Crystal record: MgHgI4 (P-4m2)

The starting structure is that of HgI2 (P4_2/nmc), with half of the Hg replaced by Mg in one ordered arrangement.

PBE+D3(BJ): plane-wave DFT (GPAW), gave the structure
PBE0: hybrid DFT (our DFT code), at the PBE+D3(BJ) geometry
r2SCAN+rVV10: meta-GGA DFT (our DFT code), relaxed for itself

Computing times, on virtual CPUs of a shared Intel Xeon (Granite Rapids) server
Method | k-points | One run
PBE+D3(BJ) (GPAW) | 9×9×3 | not given
r2SCAN+rVV10 (our DFT code) | 9×9×3 | 1.9 min on 1 CPU
PBE0 (our DFT code) | 5×5×2 | 2.6 min on 2 CPUs
One run is the wall time to compute the 6-atom cell from scratch, at fixed geometry with those k-points, plus any analysis of its bands, orbitals and charges, which differs between methods.

Spin-orbit coupling is left out of the properties listed below, though the crystal holds Hg and I. The formation energy's elemental references include the I2 molecule.

The crystal is tetragonal (P-4m2). Its primitive cell in JSON:
{"lattice_angstrom": [[4.3551, 0.0, 0.0], [0.0, 4.3551, 0.0], [0.0, 0.0, 12.633]], "species": ["Mg", "I", "I", "I", "I", "Hg"], "fractional": [[0.0, 0.0, 0.5], [0.5, 0.0, 0.1441], [0.5, 0.0, 0.6325], [0.0, 0.5, 0.3675], [0.0, 0.5, 0.8559], [0.5, 0.5, 0.0]]}

Band gap (eV): PBE+D3(BJ) gives 1.80, PBE0 gives 3.36, r2SCAN+rVV10 gives 2.15
Formation energy (eV/atom): PBE+D3(BJ) gives −0.947, r2SCAN+rVV10 gives −1.009
Volume per atom (Å³): PBE+D3(BJ) gives 39.93, r2SCAN+rVV10 gives 40.14
Harmonic-mean electron mass (m_e): PBE+D3(BJ) gives 0.326, r2SCAN+rVV10 gives 0.369

In PBE+D3(BJ) the gap is direct; the valence edge is mainly I p; the conduction edge is mainly Hg s and I p. Local-orbital vdW-DF2 in the program SIESTA disagrees on the volume per atom, giving 43.58 Å³.